Crystal record: Sr4CuAg3Zn2 (Cm)

Sr4CuAg3Zn2 was built from Sr2Cu2Zn (Immm) by replacing 75% of the Cu by Ag in an ordered pattern.

Method
We optimised the atoms and lattice with plane-wave PBEsol in our DFT code, keeping the symmetry. For comparison we relaxed it with the machine-learned potential MACE-MPA-0, r2SCAN (our DFT code) and BEEF-vdW (VASP).

Computing times, on virtual CPUs of a shared AMD EPYC server
Method | k-points | One run
PBEsol (our DFT code) | 5×5×4 | 76 s on 1 CPU
BEEF-vdW (VASP) | 5×5×4 | not given
r2SCAN (our DFT code) | 5×5×4 | 78 s on 1 CPU
MACE-MPA-0 | n/a | under 1 s on 1 CPU
One run is the wall time to compute the 10-atom cell from scratch, at fixed geometry with those k-points, plus any analysis of its bands, orbitals and charges, which differs between methods.

PBEsol: This metal's shear constants change too much with the k-mesh or smearing to give. BEEF-vdW is a GGA with nonlocal correlation for dispersion forces, fitted with surface chemistry in mind. The density of states is a broadened average over interpolated bands, and can be 20% or more from the value at the Fermi level itself.

Structure
The crystal is monoclinic (Cm). Its primitive cell in POSCAR format:
Sr4CuAg3Zn2
1.0
-2.2221 3.013 4.7773
2.2221 -3.013 4.7773
4.4231 6.0119 0
Cu Ag Zn Sr
1 3 2 4
Direct
0.1035 0.8965 0.1051
0.6313 0.3687 0.63
0.3908 0.6092 0.386
0.8699 0.1301 0.874
0.7612 0.2388 0.2507
0.2485 0.7515 0.7594
0.2892 0.3216 0.0055
0.8211 0.794 0.4918
0.6784 0.7108 0.0055
0.206 0.1789 0.4918

Stability
At 0 K, PBEsol finds no imaginary vibration at the zone centre. Its PBEsol energy of mixing from Sr2Cu2Zn and Sr2Ag2Zn in the Immm structure is +4 meV/atom.

Properties
Method | Formation energy (eV/atom) | Volume per atom (Å³) | Bulk modulus (GPa) | Density of states within 0.4 eV of E_F (states/eV per atom)
PBEsol | −0.199 | 25.50 | 34 | 0.55
MACE-MPA-0 | −0.228 | 27.27 | 21 | n/a
r2SCAN | −0.210 | 26.67 | 36 | 0.51
BEEF-vdW | −0.253 | 28.10 | n/a | 0.55

It has no band gap in PBEsol.